Relaxed structures: CoIn2

Hydrostatic pressure was applied to CoIn2. The atoms and the lattice relaxed at each pressure.

CoIn2 (Fddd), relaxed in r2SCAN+rVV10:
{"group": "Fddd", "origin": 2, "cell": {"a": 5.14, "b": 9.429, "c": 17.597}, "sites": [["Co", "16g", 0.125, 0.125, 0.4962], ["In", "16f", 0.125, 0.282, 0.625], ["In", "16g", 0.125, 0.125, 0.034]]}

CoIn2 (Fddd), relaxed in HSE12s:
{"group": "Fddd", "origin": 2, "cell": {"a": 5.08, "b": 9.526, "c": 17.643}, "sites": [["Co", "16g", 0.125, 0.125, 0.2534], ["In", "16f", 0.125, 0.2801, 0.125], ["In", "16g", 0.125, 0.125, 0.5319]]}

CoIn2 (Fddd), at 2.5 GPa, relaxed in r2SCAN:
{"group": "Fddd", "origin": 2, "cell": {"a": 5.129, "b": 9.39, "c": 17.543}, "sites": [["Co", "16g", 0.125, 0.125, 0.4963], ["In", "16f", 0.125, 0.2823, 0.625], ["In", "16g", 0.125, 0.125, 0.0345]]}

CoIn2 (Fddd), at 2.5 GPa, relaxed in PBEsol:
{"group": "Fddd", "origin": 2, "cell": {"a": 5.118, "b": 9.284, "c": 17.444}, "sites": [["Co", "16g", 0.125, 0.125, 0.4966], ["In", "16f", 0.125, 0.2837, 0.625], ["In", "16g", 0.125, 0.125, 0.0361]]}

CoIn2 (Fddd), at 2.5 GPa, relaxed in r2SCAN+rVV10:
{"group": "Fddd", "origin": 2, "cell": {"a": 5.112, "b": 9.337, "c": 17.464}, "sites": [["Co", "16g", 0.125, 0.125, 0.2537], ["In", "16f", 0.125, 0.2827, 0.125], ["In", "16g", 0.125, 0.125, 0.535]]}

CoIn2 (Fddd), at 2.5 GPa, relaxed in HSE06:
{"group": "Fddd", "origin": 2, "cell": {"a": 5.078, "b": 9.424, "c": 17.543}, "sites": [["Co", "16g", 0.125, 0.125, 0.4963], ["In", "16f", 0.125, 0.2811, 0.625], ["In", "16g", 0.125, 0.125, 0.0332]]}

CoIn2 (Fddd), at 5 GPa, relaxed in r2SCAN:
{"group": "Fddd", "origin": 2, "cell": {"a": 5.102, "b": 9.304, "c": 17.42}, "sites": [["Co", "16g", 0.125, 0.125, 0.4964], ["In", "16f", 0.125, 0.283, 0.625], ["In", "16g", 0.125, 0.125, 0.0354]]}

CoIn2 (Fddd), at 5 GPa, relaxed in PBEsol:
{"group": "Fddd", "origin": 2, "cell": {"a": 5.089, "b": 9.206, "c": 17.331}, "sites": [["Co", "16g", 0.125, 0.125, 0.4967], ["In", "16f", 0.125, 0.2843, 0.625], ["In", "16g", 0.125, 0.125, 0.0367]]}

CoIn2 (Fddd), at 5 GPa, relaxed in r2SCAN+rVV10:
{"group": "Fddd", "origin": 2, "cell": {"a": 5.085, "b": 9.257, "c": 17.349}, "sites": [["Co", "16g", 0.125, 0.125, 0.4964], ["In", "16f", 0.125, 0.2833, 0.625], ["In", "16g", 0.125, 0.125, 0.0358]]}

CoIn2 (Fddd), at 5 GPa, relaxed in HSE06:
{"group": "Fddd", "origin": 2, "cell": {"a": 5.051, "b": 9.342, "c": 17.416}, "sites": [["Co", "16g", 0.125, 0.125, 0.2536], ["In", "16f", 0.125, 0.2817, 0.125], ["In", "16g", 0.125, 0.125, 0.534]]}

CoIn2 (Fddd), at 7.5 GPa, relaxed in r2SCAN:
{"group": "Fddd", "origin": 2, "cell": {"a": 5.077, "b": 9.228, "c": 17.313}, "sites": [["Co", "16g", 0.125, 0.125, 0.4965], ["In", "16f", 0.125, 0.2835, 0.625], ["In", "16g", 0.125, 0.125, 0.0361]]}

CoIn2 (Fddd), at 7.5 GPa, relaxed in PBEsol:
{"group": "Fddd", "origin": 2, "cell": {"a": 5.062, "b": 9.137, "c": 17.23}, "sites": [["Co", "16g", 0.125, 0.125, 0.4968], ["In", "16f", 0.125, 0.2847, 0.625], ["In", "16g", 0.125, 0.125, 0.0372]]}

CoIn2 (Fddd), at 7.5 GPa, relaxed in r2SCAN+rVV10:
{"group": "Fddd", "origin": 2, "cell": {"a": 5.06, "b": 9.184, "c": 17.248}, "sites": [["Co", "16g", 0.125, 0.125, 0.4965], ["In", "16f", 0.125, 0.2838, 0.625], ["In", "16g", 0.125, 0.125, 0.0364]]}

CoIn2 (Fddd), at 7.5 GPa, relaxed in HSE06:
{"group": "Fddd", "origin": 2, "cell": {"a": 5.026, "b": 9.269, "c": 17.304}, "sites": [["Co", "16g", 0.125, 0.125, 0.4964], ["In", "16f", 0.125, 0.2822, 0.625], ["In", "16g", 0.125, 0.125, 0.0347]]}

CoIn2 (Fddd), at 10 GPa, relaxed in r2SCAN:
{"group": "Fddd", "origin": 2, "cell": {"a": 5.053, "b": 9.16, "c": 17.217}, "sites": [["Co", "16g", 0.125, 0.125, 0.4966], ["In", "16f", 0.125, 0.284, 0.625], ["In", "16g", 0.125, 0.125, 0.0367]]}

CoIn2 (Fddd), at 10 GPa, relaxed in PBEsol:
{"group": "Fddd", "origin": 2, "cell": {"a": 5.037, "b": 9.074, "c": 17.139}, "sites": [["Co", "16g", 0.125, 0.125, 0.2531], ["In", "16f", 0.125, 0.2851, 0.125], ["In", "16g", 0.125, 0.125, 0.5376]]}

CoIn2 (Fddd), at 10 GPa, relaxed in r2SCAN+rVV10:
{"group": "Fddd", "origin": 2, "cell": {"a": 5.036, "b": 9.12, "c": 17.156}, "sites": [["Co", "16g", 0.125, 0.125, 0.4966], ["In", "16f", 0.125, 0.2843, 0.625], ["In", "16g", 0.125, 0.125, 0.0369]]}

CoIn2 (Fddd), at 10 GPa, relaxed in HSE06:
{"group": "Fddd", "origin": 2, "cell": {"a": 5.002, "b": 9.204, "c": 17.203}, "sites": [["Co", "16g", 0.125, 0.125, 0.2535], ["In", "16f", 0.125, 0.2826, 0.125], ["In", "16g", 0.125, 0.125, 0.5352]]}

CoIn2 (Fddd), at 10 GPa, relaxed in HSE12s:
{"group": "Fddd", "origin": 2, "cell": {"a": 4.981, "b": 9.209, "c": 17.152}, "sites": [["Co", "16g", 0.125, 0.125, 0.4967], ["In", "16f", 0.125, 0.2823, 0.625], ["In", "16g", 0.125, 0.125, 0.035]]}
